Computed properties of Al6GaSb3As4 (R3m)

This crystal was modelled from In6GaP3As4 (R3m; itself made from InAs by substitution) by replacing In by Al, then replacing P by Sb.

Method
Structure relaxed by r2SCAN in our DFT code. Also run on that structure: the hybrid HSE06 (our DFT code). Relaxed separately: PBEsol (VASP).

Computing times, on virtual CPUs of a shared AMD EPYC server
Method | k-points | One run
r2SCAN (our DFT code) | 7×7×7 | 3.8 min on 2 CPUs
r2SCAN (VASP) | 7×7×7 | not given
PBEsol (VASP) | 7×7×7 | not given
r2SCAN+SOC (our DFT code) | 7×7×7 | 1.8 min on 6 CPUs
HISS+SOC (our DFT code) | 4×4×4 | 4.4 min on 16 CPUs
HSE06 (our DFT code) | 7×7×7 | 3.6 min on 16 CPUs
One run is the wall time to compute the 14-atom cell from scratch, at fixed geometry with those k-points, plus any analysis of its bands, orbitals and charges, which differs between methods.

Spin-orbit coupling is left out of the properties listed below, though the crystal holds Sb.

Properties
Property | r2SCAN | HSE06 | PBEsol
Band gap (eV) | 0.35 | 0.68 | 0.00
Formation energy (eV/atom) | −0.413 | n/a | −0.243
Volume per atom (Å³) | 25.60 | n/a | 25.57
Harmonic-mean electron mass (m_e) | 0.103 | 0.109 | n/a
Harmonic-mean hole mass (m_e) | 0.27 | 0.27 | n/a

In r2SCAN the gap is direct; the valence edge is mainly Sb p; the conduction edge is mainly Ga s and As s. GAM in the program VASP disagrees on the formation energy, giving 0.219 eV/atom.

Stability
At 0 K, the machine-learned potential SevenNet-l3i5 finds no imaginary vibration in a supercell of 56 atoms.

Structure
The crystal is trigonal (R3m). Its primitive cell in POSCAR format:
Al6GaSb3As4
1.0
4.1665 0 0
-2.0832 -3.6083 0
0 2.4055 -23.8422
Sb Ga As Al
3 1 4 6
Direct
0.7123 0.4246 0.1369
0.1417 0.2835 0.4252
0.8595 0.719 0.5785
0.6753 0.3506 0.0259
0.9979 0.9957 0.9936
0.4273 0.8546 0.2819
0.5746 0.1491 0.7237
0.2863 0.5725 0.8588
0.3928 0.7857 0.1785
0.1045 0.209 0.3135
0.8224 0.6447 0.4671
0.5401 0.0803 0.6204
0.2518 0.5036 0.7554
0.9635 0.927 0.8904

Ga has 3 As at 2.53 and 1 Sb at 2.65 Å.